Relaxed structures: CaZn2P2

Films of CaZn2P2 with (11-20) faces were cut to different thicknesses. Each has the bulk's composition, and bare surfaces. The in-plane lattice was held at the bulk's, and all atoms relaxed.

The (11-20) surface of CaZn2P2 (P-3m1), 4.0 Å film, relaxed in r2SCAN (VASP):
10
Lattice="6.819 0 0 0 6.9496 0 0 0 14.9932" pbc="T T F"
P 5.016 1.173 6.406
P 1.803 5.777 6.406
Ca 0 3.475 6.712
Zn 2.603 0.993 6.831
Zn 4.216 5.957 6.831
Zn 4.216 2.482 8.162
Zn 2.603 4.467 8.162
Ca 0 0 8.281
P 1.803 2.302 8.588
P 5.016 4.647 8.588

The (11-20) surface of CaZn2P2 (P-3m1), 4.0 Å film, relaxed in PBEsol (VASP):
10
Lattice="6.7329 0 0 0 6.9048 0 0 0 14.9932" pbc="T T F"
P 4.967 1.164 6.393
P 1.766 5.741 6.393
Ca 0 3.452 6.724
Zn 2.563 0.999 6.823
Zn 4.169 5.906 6.823
Zn 4.169 2.454 8.17
Zn 2.563 4.451 8.17
Ca 0 0 8.269
P 1.766 2.289 8.6
P 4.967 4.616 8.6

The (11-20) surface of CaZn2P2 (P-3m1), 6.0 Å film, relaxed in r2SCAN (VASP):
15
Lattice="6.819 0 0 0 6.9496 0 0 0 16.9865" pbc="T T F"
P 4.95 1.196 6.376
P 1.869 5.753 6.376
Ca 0 3.475 6.498
Zn 2.625 1.01 6.781
Zn 4.194 5.939 6.781
Ca 0 0 8.493
Zn 4.476 2.22 8.493
P 1.718 2.399 8.493
P 5.101 4.551 8.493
Zn 2.343 4.73 8.493
Zn 2.625 1.01 10.206
Zn 4.194 5.939 10.206
Ca 0 3.475 10.489
P 4.95 1.196 10.611
P 1.869 5.753 10.611

The (11-20) surface of CaZn2P2 (P-3m1), 6.0 Å film, relaxed in PBEsol (VASP):
15
Lattice="6.7329 0 0 0 6.9048 0 0 0 16.9865" pbc="T T F"
P 4.906 1.188 6.374
P 1.826 5.716 6.374
Ca 0 3.452 6.516
Zn 2.585 1.006 6.786
Zn 4.147 5.898 6.786
Ca 0 0 8.493
Zn 4.406 2.193 8.493
P 1.692 2.395 8.493
P 5.041 4.51 8.493
Zn 2.327 4.712 8.493
Zn 2.585 1.006 10.2
Zn 4.147 5.898 10.2
Ca 0 3.452 10.47
P 4.906 1.188 10.613
P 1.826 5.716 10.613

The (11-20) surface of CaZn2P2 (P-3m1), 8.0 Å film, relaxed in r2SCAN (VASP):
20
Lattice="6.819 0 0 0 6.9496 0 0 0 18.9797" pbc="T T F"
P 4.95 1.206 6.395
P 1.869 5.743 6.395
Ca 0 3.475 6.564
Zn 2.622 1.005 6.778
Zn 4.197 5.944 6.778
Ca 0 0 8.341
Zn 4.365 2.286 8.465
P 1.76 2.361 8.493
P 5.059 4.589 8.493
Zn 2.454 4.664 8.465
P 5.059 1.114 10.487
Zn 2.454 1.189 10.515
P 1.76 5.835 10.487
Zn 4.365 5.76 10.515
Ca 0 3.475 10.639
Zn 4.197 2.469 12.201
Zn 2.622 4.48 12.201
Ca 0 0 12.416
P 1.869 2.268 12.585
P 4.95 4.681 12.585

The (11-20) surface of CaZn2P2 (P-3m1), 8.0 Å film, relaxed in PBEsol (VASP):
20
Lattice="6.7329 0 0 0 6.9048 0 0 0 18.9797" pbc="T T F"
P 4.902 1.202 6.398
P 1.831 5.703 6.398
Ca 0 3.452 6.594
Zn 2.58 1.003 6.789
Zn 4.153 5.902 6.789
Ca 0 0 8.345
P 1.725 2.349 8.506
Zn 4.306 2.267 8.47
Zn 2.427 4.638 8.47
P 5.008 4.556 8.506
P 5.008 1.103 10.473
Zn 2.427 1.186 10.51
Zn 4.306 5.719 10.51
P 1.725 5.802 10.473
Ca 0 3.452 10.634
Zn 4.153 2.45 12.191
Zn 2.58 4.455 12.191
Ca 0 0 12.385
P 1.831 2.25 12.581
P 4.902 4.655 12.581
